RbNaSb2S4 (C2)

RbNaSb2S4 was modelled from RbKSb2S4 (C2) by replacing K by Na.

The geometry is from r2SCAN (our DFT code, 500 eV cutoff) under symmetry constraints. Values from the hybrid HSE06 (our DFT code) and PBEsol (our DFT code) follow a separate relaxation.

Computing times, on virtual CPUs of a shared AMD EPYC server
Method | k-points | One run
r2SCAN (our DFT code) | 4×4×4 | 65 s on 1 CPU
PBEsol (our DFT code) | 4×4×4 | 26 s on 1 CPU
MS2 (VASP) | 4×4×4 | not given
HSE06 (our DFT code) | 4×4×4 | 91 s on 2 CPUs
r2SCANh+SOC (our DFT code) | 3×3×3 | 2.5 min on 6 CPUs
One run is the wall time to compute the 8-atom cell from scratch, at fixed geometry with those k-points, plus any analysis of its bands, orbitals and charges, which differs between methods. Semilocal runs correct the energies, forces and stresses of r2SCANh+SOC (our DFT code) for a coarse k-mesh, and a single run's time leaves them out.

Spin-orbit coupling is left out of the properties listed below, though the crystal holds Sb. The formation energy's elemental references include the S8 molecule.

Property | r2SCAN | HSE06 | PBEsol
Band gap (eV) | 1.79 | 2.30 | 1.31
Formation energy (eV/atom) | −0.811 | −0.731 | −0.685
Volume per atom (Å³) | 29.29 | 29.86 | 28.06
Mean static permittivity | n/a | n/a | 26.2
Bulk modulus (GPa) | n/a | n/a | 18
Harmonic-mean electron mass (m_e) | 0.500 | n/a | 0.429

In r2SCAN the gap is indirect; the valence edge is mainly S p; the conduction edge is mainly Sb p and S p.

At 0 K, r2SCAN finds no imaginary vibration at the zone centre, though HSE06 finds it unstable, with imaginary vibration at the zone centre (down to 32i cm⁻¹).

data_RbNaSb2S4
_symmetry_space_group_name_H-M 'C2'
_symmetry_Int_Tables_number 5
_cell_length_a 8.864
_cell_length_b 9.099
_cell_length_c 6.91
_cell_angle_alpha 90
_cell_angle_beta 122.79
_cell_angle_gamma 90
loop_
_atom_site_label
_atom_site_fract_x
_atom_site_fract_y
_atom_site_fract_z
S1 0.2004 0.4347 0.4705
S2 0.292 0.7833 0.0161
Na1 0 0.7174 0.5
Rb1 0 0.9992 0
Sb1 0 0.451 0
Sb2 0 0.2666 0.5

Rb has 6 S at 3.20 to 3.21 Å; Na has 6 S at 3.13 to 3.23 Å; Sb has 4 S at 2.43 to 2.82 Å.